Relaxed structures: CoNi2Si6

A uniaxial stress strained CoNi2Si6 along [0001]. Positive strain is tensile. Indices refer to the conventional cell of the ordered crystal (P-3m1). On the cubic axes of the simpler crystal in which Co and Ni aren't told apart, [0001] is of the type <111>. The atoms and the rest of the lattice relaxed, so that the only stress is the imposed one.

CoNi2Si6 (P-3m1), -2.4% uniaxial strain along [0001], relaxed in PBEsol (VASP):
{"group": "P-3m1", "cell": {"a": 3.803, "c": 9.018}, "sites": [["Co", "1b", 0, 0, 0.5], ["Ni", "2d", "1/3", "2/3", 0.1659], ["Si", "2c", 0, 0, 0.2527], ["Si", "2d", "1/3", "2/3", 0.4237], ["Si", "2d", "1/3", "2/3", 0.9127]]}

CoNi2Si6 (P-3m1), -1.2% uniaxial strain along [0001], relaxed in PBEsol (VASP):
{"group": "P-3m1", "cell": {"a": 3.793, "c": 9.129}, "sites": [["Co", "1b", 0, 0, 0.5], ["Ni", "2d", "1/3", "2/3", 0.1659], ["Si", "2c", 0, 0, 0.2538], ["Si", "2d", "1/3", "2/3", 0.4227], ["Si", "2d", "1/3", "2/3", 0.9138]]}

CoNi2Si6 (P-3m1), +1.2% uniaxial strain along [0001], relaxed in PBEsol (VASP):
{"group": "P-3m1", "cell": {"a": 3.773, "c": 9.351}, "sites": [["Co", "1b", 0, 0, 0.5], ["Ni", "2d", "1/3", "2/3", 0.1659], ["Si", "2c", 0, 0, 0.2562], ["Si", "2d", "1/3", "2/3", 0.4208], ["Si", "2d", "1/3", "2/3", 0.9161]]}

CoNi2Si6 (P-3m1), +2.4% uniaxial strain along [0001], relaxed in PBEsol (VASP):
{"group": "P-3m1", "cell": {"a": 3.762, "c": 9.462}, "sites": [["Co", "1b", 0, 0, 0.5], ["Ni", "2d", "1/3", "2/3", 0.1659], ["Si", "2c", 0, 0, 0.2575], ["Si", "2d", "1/3", "2/3", 0.4197], ["Si", "2d", "1/3", "2/3", 0.9175]]}

CoNi2Si6 (P-3m1), +2.4% uniaxial strain along [0001], other dimensions held, relaxed in PBEsol (VASP):
{"group": "P-3m1", "cell": {"a": 3.783, "c": 9.462}, "sites": [["Co", "1b", 0, 0, 0.5], ["Ni", "2d", "1/3", "2/3", 0.166], ["Si", "2c", 0, 0, 0.2571], ["Si", "2d", "1/3", "2/3", 0.4202], ["Si", "2d", "1/3", "2/3", 0.9169]]}
